Relaxed structures: InAl2N2P

In InAl2N2P, one N atom in 12 (site 3 of 4) was replaced by O or As. All runs used one cell of 36 atoms, in which the atoms and the lattice relaxed.

InAl2N2P (Cm), relaxed in r2SCAN:
{"group": "Cm", "cell": {"a": 12.785, "b": 3.484, "c": 8.258, "beta": 103.13}, "sites": [["Al", "2a", 0.0671, 0.5, 0.1348], ["Al", "2a", 0.2527, 0, 0.0392], ["Al", "2a", 0.3854, 0.5, 0.734], ["Al", "2a", 0.4715, 0.5, 0.3921], ["In", "2a", 0.1024, 0.5, 0.7364], ["In", "2a", 0.2197, 0, 0.4634], ["N", "2a", 0.0073, 0, 0.6287], ["N", "2a", 0.0752, 0, 0.2587], ["N", "2a", 0.1762, 0.5, 0.0069], ["N", "2a", 0.239, 0.5, 0.6185], ["P", "2a", 0.3588, 0, 0.3062], ["P", "2a", 0.4049, 0, 0.921]]}

InAl2N2P (Cm), relaxed in PBEsol:
{"group": "Cm", "cell": {"a": 12.775, "b": 3.48, "c": 8.241, "beta": 103.15}, "sites": [["Al", "2a", 0.0669, 0.5, 0.1359], ["Al", "2a", 0.2512, 0, 0.0378], ["Al", "2a", 0.3853, 0.5, 0.7339], ["Al", "2a", 0.4724, 0.5, 0.3925], ["In", "2a", 0.1021, 0.5, 0.7363], ["In", "2a", 0.2207, 0, 0.4635], ["N", "2a", 0.0077, 0, 0.6296], ["N", "2a", 0.0763, 0, 0.2588], ["N", "2a", 0.1754, 0.5, 0.0062], ["N", "2a", 0.2383, 0.5, 0.6184], ["P", "2a", 0.3592, 0, 0.3048], ["P", "2a", 0.4045, 0, 0.9221]]}

InAl2N2P (Cm), relaxed in r2SCAN+D3(BJ):
{"group": "Cm", "cell": {"a": 12.737, "b": 3.47, "c": 8.228, "beta": 103.07}, "sites": [["Al", "2a", 0.0671, 0.5, 0.1351], ["Al", "2a", 0.2525, 0, 0.0389], ["Al", "2a", 0.3854, 0.5, 0.734], ["Al", "2a", 0.4715, 0.5, 0.392], ["In", "2a", 0.1022, 0.5, 0.7368], ["In", "2a", 0.2197, 0, 0.4635], ["N", "2a", 0.0073, 0, 0.6286], ["N", "2a", 0.0754, 0, 0.2585], ["N", "2a", 0.1762, 0.5, 0.0068], ["N", "2a", 0.2389, 0.5, 0.6189], ["P", "2a", 0.3587, 0, 0.3057], ["P", "2a", 0.4051, 0, 0.9214]]}

O substituting for N (site 3 of 4) in InAl2N2P (Cm), 1 in 12, relaxed in r2SCAN:
36
Lattice="-1.9692 0 8.0504 -6.388 -5.2533 -0.0733 6.388 -5.2533 0.0733" pbc="T T T"
N -4.157 -7.004 0.01
N -4.173 -3.507 0.027
N 2.215 -5.249 0.1
Al 3.127 -7.004 0.336
Al -3.251 -5.261 0.271
Al 3.137 -3.495 0.344
Al 0.57 -8.857 1.065
Al 0.57 -5.152 1.065
Al 0.589 -1.751 1.097
N -5.939 -5.275 2.03
O 0.402 -7.004 2.089
N 0.449 -3.48 2.104
P -2.375 -8.758 2.419
P -2.375 -5.25 2.419
P -2.431 -1.751 2.423
Al -1.154 -7.004 3.166
Al 5.244 -5.268 3.234
Al -1.144 -3.487 3.16
In -4.468 -5.258 3.685
In 1.937 -7.004 3.846
In 1.92 -3.497 3.758
N -4.529 -7.004 4.93
N -7.538 -5.261 4.988
N 1.852 -5.229 5.025
N -4.536 -3.527 4.951
N -1.136 -7.004 5.056
N -1.15 -3.495 5.062
In -0.135 -8.764 5.934
Al -2.897 -7.004 5.886
In -0.135 -5.245 5.934
Al -2.894 -3.507 5.909
In -0.122 -1.751 5.933
Al 3.494 -5.248 5.982
P -3.039 -8.745 7.401
P -3.039 -5.264 7.401
P -3.043 -1.751 7.405

O substituting for N (site 3 of 4) in InAl2N2P (Cm), 1 in 12, relaxed in PBEsol:
36
Lattice="-1.9673 0 8.0297 -6.3811 -5.2481 -0.0728 6.3811 -5.2481 0.0728" pbc="T T T"
N -4.163 -6.998 0.003
N -4.178 -3.501 0.02
N 2.203 -5.246 0.093
Al 3.109 -6.998 0.319
Al -3.266 -5.254 0.258
Al 3.115 -3.493 0.331
Al 0.561 -8.839 1.076
Al 0.561 -5.156 1.076
Al 0.584 -1.749 1.106
N -5.917 -5.27 2.03
O 0.417 -6.998 2.077
N 0.464 -3.477 2.102
P -2.362 -8.751 2.4
P -2.362 -5.244 2.4
P -2.419 -1.749 2.402
Al -1.141 -6.998 3.16
Al 5.25 -5.265 3.23
Al -1.131 -3.482 3.157
In -4.448 -5.253 3.676
In 1.933 -3.494 3.749
In 1.952 -6.998 3.838
N -4.534 -6.998 4.916
N -4.541 -3.523 4.939
N -7.527 -5.256 4.985
N 1.84 -5.224 5.012
N -1.129 -6.998 5.051
N -1.146 -3.491 5.057
In -0.14 -8.756 5.92
Al -2.895 -6.998 5.868
In -0.14 -5.239 5.92
Al -2.893 -3.504 5.895
In -0.126 -1.749 5.917
Al 3.488 -5.243 5.968
P -3.045 -8.734 7.389
P -3.045 -5.261 7.389
P -3.045 -1.749 7.396

O substituting for N (site 3 of 4) in InAl2N2P (Cm), 1 in 12, relaxed in r2SCAN+D3(BJ):
36
Lattice="-1.9571 0 8.0213 -6.3638 -5.231 -0.0767 6.3638 -5.231 0.0767" pbc="T T T"
N -4.141 -6.975 0.007
N -4.157 -3.49 0.024
N 2.207 -5.228 0.101
Al 3.116 -6.975 0.334
Al -3.24 -5.237 0.265
Al 3.123 -3.481 0.342
Al 0.567 -8.812 1.066
Al 0.567 -5.138 1.066
Al 0.587 -1.744 1.097
N -5.912 -5.252 2.019
O 0.403 -6.975 2.068
N 0.452 -3.467 2.095
P -2.364 -8.721 2.406
P -2.364 -5.228 2.406
P -2.421 -1.744 2.411
Al -1.136 -3.472 3.148
Al -1.146 -6.975 3.152
Al 5.228 -5.246 3.225
In -4.449 -5.235 3.669
In 1.915 -3.484 3.746
In 1.928 -6.975 3.833
N -4.512 -6.975 4.912
N -4.518 -3.512 4.937
N -1.128 -6.975 5.036
N -7.506 -5.239 4.966
N 1.846 -5.207 5.014
N -1.142 -3.48 5.043
In -0.135 -8.727 5.918
Al -2.883 -6.975 5.862
In -0.135 -5.223 5.918
Al -2.879 -3.492 5.888
In -0.121 -1.744 5.915
Al 3.485 -5.226 5.964
P -3.021 -8.707 7.376
P -3.021 -5.243 7.376
P -3.024 -1.744 7.382

As substituting for N (site 3 of 4) in InAl2N2P (Cm), 1 in 12, relaxed in r2SCAN:
36
Lattice="-2.043 0 8.1421 -6.458 -5.3225 -0.0325 6.458 -5.3225 0.0325" pbc="T T T"
N -4.174 -7.097 0.013
Al -3.214 -5.361 0.288
Al 3.244 -3.51 0.32
Al 3.138 -7.097 0.361
Al 0.663 -9.208 0.936
Al 0.663 -4.985 0.936
Al 0.608 -1.774 1.086
As 0.416 -7.097 2.046
N -6.028 -5.425 2.059
N 0.43 -3.446 2.092
P -2.512 -8.91 2.519
P -2.512 -5.283 2.519
P -2.434 -1.774 2.488
Al 5.29 -5.338 3.201
Al -1.168 -3.533 3.168
Al -1.486 -7.097 3.433
In -4.595 -5.31 3.772
In 1.863 -3.56 3.804
In 2.028 -7.097 3.943
N -4.624 -7.097 5.025
N -7.642 -5.326 5.069
N 1.84 -5.292 5.084
N -4.618 -3.579 5.051
N -1.184 -3.545 5.101
N -1.264 -7.097 5.284
In -0.153 -8.887 5.968
In -0.153 -5.306 5.968
Al 3.493 -5.316 5.999
Al -2.965 -3.555 5.967
In -0.172 -1.774 5.978
Al -3.018 -7.097 6.079
P -3.105 -8.917 7.48
P -3.105 -5.276 7.48
P -3.131 -1.774 7.471
N 0.268 -5.209 8.136
N -6.19 -3.662 8.104

As substituting for N (site 3 of 4) in InAl2N2P (Cm), 1 in 12, relaxed in PBEsol:
36
Lattice="-2.0432 0 8.1269 -6.4463 -5.3189 -0.0293 6.4463 -5.3189 0.0293" pbc="T T T"
N -4.174 -7.092 0.009
Al -3.216 -5.361 0.278
Al 3.23 -3.504 0.307
Al 3.099 -7.092 0.36
Al 0.659 -9.216 0.936
Al 0.659 -4.968 0.936
Al 0.6 -1.773 1.087
As 0.418 -7.092 2.021
N -6.006 -5.427 2.066
N 0.44 -3.438 2.095
P -2.496 -8.905 2.506
P -2.496 -5.279 2.506
P -2.431 -1.773 2.481
Al 5.289 -5.337 3.198
Al -1.158 -3.528 3.169
Al -1.475 -7.092 3.433
In -4.573 -5.307 3.768
In 1.873 -3.558 3.797
In 2.018 -7.092 3.933
N -4.622 -7.092 5.015
N -4.622 -3.577 5.041
N -7.628 -5.325 5.071
N 1.825 -5.288 5.07
N -1.182 -3.54 5.1
N -1.253 -7.092 5.286
In -0.158 -8.884 5.957
In -0.158 -5.3 5.957
Al 3.483 -5.319 5.984
Al -2.963 -3.546 5.954
In -0.175 -1.773 5.964
Al -3.013 -7.092 6.068
P -3.105 -8.913 7.47
P -3.105 -5.27 7.47
P -3.148 -1.773 7.471
N 0.261 -5.205 8.116
N -6.186 -3.66 8.087

As substituting for N (site 3 of 4) in InAl2N2P (Cm), 1 in 12, relaxed in r2SCAN+D3(BJ):
36
Lattice="-2.0332 0 8.113 -6.4331 -5.3015 -0.0338 6.4331 -5.3015 0.0338" pbc="T T T"
N -4.158 -7.069 0.012
Al -3.201 -5.34 0.284
Al 3.232 -3.496 0.318
Al 3.121 -7.069 0.358
Al 0.662 -9.173 0.934
Al 0.662 -4.965 0.934
Al 0.605 -1.767 1.082
As 0.415 -7.069 2.037
N -6.002 -5.404 2.051
N 0.431 -3.432 2.085
P -2.501 -8.876 2.506
P -2.501 -5.261 2.506
P -2.423 -1.767 2.474
Al 5.271 -5.317 3.19
Al -1.162 -3.519 3.156
Al -1.48 -7.069 3.42
In -4.577 -5.29 3.758
In 1.856 -3.546 3.792
In 2.022 -7.069 3.93
N -4.607 -7.069 5.009
N -7.611 -5.305 5.048
N -4.601 -3.565 5.035
N 1.832 -5.271 5.069
N -1.178 -3.531 5.082
N -1.258 -7.069 5.265
In -0.154 -8.851 5.948
In -0.154 -5.286 5.948
Al -2.951 -3.54 5.945
Al 3.482 -5.296 5.978
In -0.173 -1.767 5.959
Al -3.005 -7.069 6.057
P -3.117 -1.767 7.447
P -3.089 -8.882 7.456
P -3.089 -5.255 7.456
N 0.271 -5.191 8.107
N -6.162 -3.645 8.073
